Relaxed structures: KNbO3

In KNbO3, one Nb atom in 7 was replaced by Zn or Y. All runs used one cell of 35 atoms, in which the atoms and the lattice relaxed.

Zn substituting for Nb in KNbO3 (R3m), 1 in 7, spin-polarized, relaxed in r2SCAN:
{"group": "R-3", "cell": {"a": 15.084, "c": 6.984}, "sites": [["K", "3a", 0, 0, 0], ["K", "18f", 0.0465, 0.8108, 0.6656], ["Nb", "18f", 0.0432, 0.811, 0.176], ["O", "9e", 0, 0.5, 0], ["O", "18f", 0.0244, 0.4033, 0.3378], ["O", "18f", 0.0246, 0.9012, 0.3247], ["O", "18f", 0.072, 0.2165, 0.9996], ["Zn", "3b", 0, 0, 0.5]]}

Zn substituting for Nb in KNbO3 (R3m), 1 in 7, spin-polarized, relaxed in PBEsol (doubtful):
{"group": "R-3", "cell": {"a": 15.02, "c": 6.964}, "sites": [["K", "3b", 0, 0, 0.5], ["K", "18f", 0.0466, 0.2356, 0.1653], ["Nb", "18f", 0.0442, 0.2332, 0.6752], ["O", "9d", 0, 0.5, 0.5], ["O", "18f", 0.0238, 0.6206, 0.8384], ["O", "18f", 0.0247, 0.1233, 0.8247], ["O", "18f", 0.0725, 0.8559, 0.4995], ["Zn", "3a", 0, 0, 0]]}

Zn substituting for Nb in KNbO3 (R3m), 1 in 7, spin-polarized, relaxed in r2SCAN+D3(BJ)-ATM:
{"group": "R-3", "cell": {"a": 15.049, "c": 6.968}, "sites": [["K", "3b", 0, 0, 0.5], ["K", "18f", 0.0465, 0.2357, 0.1656], ["Nb", "18f", 0.0433, 0.2324, 0.6758], ["O", "9d", 0, 0.5, 0.5], ["O", "18f", 0.0242, 0.6209, 0.8375], ["O", "18f", 0.0246, 0.1233, 0.825], ["O", "18f", 0.0721, 0.8555, 0.4997], ["Zn", "3a", 0, 0, 0]]}

Y substituting for Nb in KNbO3 (R3m), 1 in 7, spin-polarized, relaxed in r2SCAN:
{"group": "R3", "cell": {"a": 15.242, "c": 7.077}, "sites": [["K", "3a", 0, 0, 0.9947], ["K", "9b", 0.0482, 0.2379, 0.6646], ["K", "9b", 0.1419, 0.7134, 0.9977], ["Nb", "9b", 0.0489, 0.242, 0.1731], ["Nb", "9b", 0.1441, 0.7116, 0.5055], ["O", "9b", 0.0018, 0.4992, 0.9869], ["O", "9b", 0.0231, 0.126, 0.3019], ["O", "9b", 0.0234, 0.6225, 0.3261], ["O", "9b", 0.0684, 0.3559, 0.9782], ["O", "9b", 0.0728, 0.8543, 0.9876], ["O", "9b", 0.1297, 0.1051, 0.6691], ["O", "9b", 0.1902, 0.4477, 0.6533], ["Y", "3a", 0, 0, 0.4924]]}

Y substituting for Nb in KNbO3 (R3m), 1 in 7, spin-polarized, relaxed in PBEsol:
{"group": "R3", "cell": {"a": 15.176, "c": 7.044}, "sites": [["K", "3a", 0, 0, 0.0058], ["K", "9b", 0.0468, 0.8086, 0.6693], ["K", "9b", 0.1437, 0.4289, 0.0026], ["Nb", "9b", 0.0456, 0.8101, 0.1624], ["Nb", "9b", 0.1406, 0.425, 0.4968], ["O", "9b", 0.0222, 0.4015, 0.3546], ["O", "9b", 0.0246, 0.8951, 0.3306], ["O", "9b", 0.0676, 0.7107, 0.0063], ["O", "9b", 0.0753, 0.2191, 0.0121], ["O", "9b", 0.1254, 0.0226, 0.6979], ["O", "9b", 0.1659, 0.3348, 0.3451], ["O", "9b", 0.1879, 0.7398, 0.6781], ["Y", "3a", 0, 0, 0.5069]]}

Y substituting for Nb in KNbO3 (R3m), 1 in 7, spin-polarized, relaxed in r2SCAN+D3(BJ)-ATM:
{"group": "R3", "cell": {"a": 15.202, "c": 7.058}, "sites": [["K", "3a", 0, 0, 0.9943], ["K", "9b", 0.0481, 0.2377, 0.6641], ["K", "9b", 0.1421, 0.7135, 0.9974], ["Nb", "9b", 0.0489, 0.2418, 0.1719], ["Nb", "9b", 0.144, 0.712, 0.5048], ["O", "9b", 0.0016, 0.4993, 0.9875], ["O", "9b", 0.0231, 0.1259, 0.302], ["O", "9b", 0.0235, 0.6226, 0.3267], ["O", "9b", 0.0684, 0.3558, 0.9785], ["O", "9b", 0.0729, 0.8543, 0.9879], ["O", "9b", 0.1296, 0.105, 0.6694], ["O", "9b", 0.1898, 0.4477, 0.6539], ["Y", "3a", 0, 0, 0.4925]]}
